Relaxed structures: TiVGe2

Biaxial strain was applied to TiVGe2 in the (100) plane. Positive strain is tensile. Indices refer to the conventional cell of the ordered crystal (Pmm2). On the hexagonal axes of the simpler crystal in which Ti and V aren't told apart, (100) is of the type {11-20}. The atoms and the rest of the lattice relaxed, so that the only stress is the imposed one.

TiVGe2 (Pmm2), relaxed in r2SCAN (VASP):
{"group": "Pmm2", "cell": {"a": 2.922, "b": 4.101, "c": 5.044}, "sites": [["Ge", "1b", 0, 0.5, 0.3749], ["Ge", "1d", 0.5, 0.5, 0.8565], ["Ti", "1a", 0, 0, 0.0348], ["V", "1c", 0.5, 0, 0.5308]]}

TiVGe2 (Pmm2), relaxed in LDA (GPAW):
{"group": "Pmm2", "cell": {"a": 2.879, "b": 4.046, "c": 4.961}, "sites": [["Ge", "1b", 0, 0.5, 0.374], ["Ge", "1d", 0.5, 0.5, 0.8579], ["Ti", "1a", 0, 0, 0.0342], ["V", "1c", 0.5, 0, 0.5309]]}

TiVGe2 (Pmm2), -3% biaxial strain in the (100) plane, relaxed in r2SCAN (VASP):
{"group": "Pmm2", "cell": {"a": 3.1, "b": 3.978, "c": 4.892}, "sites": [["Ge", "1b", 0, 0.5, 0.3877], ["Ge", "1d", 0.5, 0.5, 0.8657], ["Ti", "1a", 0, 0, 0.0233], ["V", "1c", 0.5, 0, 0.5204]]}

TiVGe2 (Pmm2), -3% biaxial strain in the (100) plane, relaxed in PBEsol (VASP):
{"group": "Pmm2", "cell": {"a": 3.061, "b": 3.961, "c": 4.85}, "sites": [["Ge", "1b", 0, 0.5, 0.3853], ["Ge", "1d", 0.5, 0.5, 0.8669], ["Ti", "1a", 0, 0, 0.0236], ["V", "1c", 0.5, 0, 0.5212]]}

TiVGe2 (Pmm2), -1.5% biaxial strain in the (100) plane, relaxed in r2SCAN (VASP):
{"group": "Pmm2", "cell": {"a": 2.996, "b": 4.04, "c": 4.967}, "sites": [["Ge", "1b", 0, 0.5, 0.3798], ["Ge", "1d", 0.5, 0.5, 0.8599], ["Ti", "1a", 0, 0, 0.0306], ["V", "1c", 0.5, 0, 0.5267]]}

TiVGe2 (Pmm2), -1.5% biaxial strain in the (100) plane, relaxed in PBEsol (VASP):
{"group": "Pmm2", "cell": {"a": 2.967, "b": 4.023, "c": 4.925}, "sites": [["Ge", "1b", 0, 0.5, 0.3781], ["Ge", "1d", 0.5, 0.5, 0.8611], ["Ti", "1a", 0, 0, 0.0305], ["V", "1c", 0.5, 0, 0.5273]]}

TiVGe2 (Pmm2), +1.5% biaxial strain in the (100) plane, relaxed in r2SCAN (VASP):
{"group": "Pmm2", "cell": {"a": 2.873, "b": 4.163, "c": 5.118}, "sites": [["Ge", "1b", 0, 0.5, 0.373], ["Ge", "1d", 0.5, 0.5, 0.8548], ["Ti", "1a", 0, 0, 0.0366], ["V", "1c", 0.5, 0, 0.5326]]}

TiVGe2 (Pmm2), +1.5% biaxial strain in the (100) plane, relaxed in PBEsol (VASP):
{"group": "Pmm2", "cell": {"a": 2.855, "b": 4.145, "c": 5.075}, "sites": [["Ge", "1b", 0, 0.5, 0.3719], ["Ge", "1d", 0.5, 0.5, 0.8561], ["Ti", "1a", 0, 0, 0.0361], ["V", "1c", 0.5, 0, 0.5329]]}

TiVGe2 (Pmm2), +3% biaxial strain in the (100) plane, relaxed in r2SCAN (VASP):
{"group": "Pmm2", "cell": {"a": 2.845, "b": 4.225, "c": 5.194}, "sites": [["Ge", "1b", 0, 0.5, 0.3725], ["Ge", "1d", 0.5, 0.5, 0.8541], ["Ti", "1a", 0, 0, 0.0372], ["V", "1c", 0.5, 0, 0.5332]]}

TiVGe2 (Pmm2), +3% biaxial strain in the (100) plane, relaxed in PBEsol (VASP):
{"group": "Pmm2", "cell": {"a": 2.826, "b": 4.206, "c": 5.15}, "sites": [["Ge", "1b", 0, 0.5, 0.3713], ["Ge", "1d", 0.5, 0.5, 0.8552], ["Ti", "1a", 0, 0, 0.037], ["V", "1c", 0.5, 0, 0.5335]]}

TiVGe2 (Pmm2), +3% biaxial strain in the (100) plane, relaxed in LDA (GPAW):
{"group": "Pmm2", "cell": {"a": 2.799, "b": 4.167, "c": 5.11}, "sites": [["Ge", "1b", 0, 0.5, 0.3712], ["Ge", "1d", 0.5, 0.5, 0.8551], ["Ti", "1a", 0, 0, 0.0371], ["V", "1c", 0.5, 0, 0.5337]]}

TiVGe2 (Pmm2), +3% biaxial strain in the (100) plane, other dimensions held, relaxed in r2SCAN (VASP):
{"group": "Pmm2", "cell": {"a": 2.923, "b": 4.225, "c": 5.194}, "sites": [["Ge", "1b", 0, 0.5, 0.3741], ["Ge", "1d", 0.5, 0.5, 0.8544], ["Ti", "1a", 0, 0, 0.0365], ["V", "1c", 0.5, 0, 0.5321]]}

TiVGe2 (Pmm2), +3% biaxial strain in the (100) plane, other dimensions held, relaxed in PBEsol (VASP):
{"group": "Pmm2", "cell": {"a": 2.904, "b": 4.206, "c": 5.15}, "sites": [["Ge", "1b", 0, 0.5, 0.3728], ["Ge", "1d", 0.5, 0.5, 0.8559], ["Ti", "1a", 0, 0, 0.036], ["V", "1c", 0.5, 0, 0.5323]]}
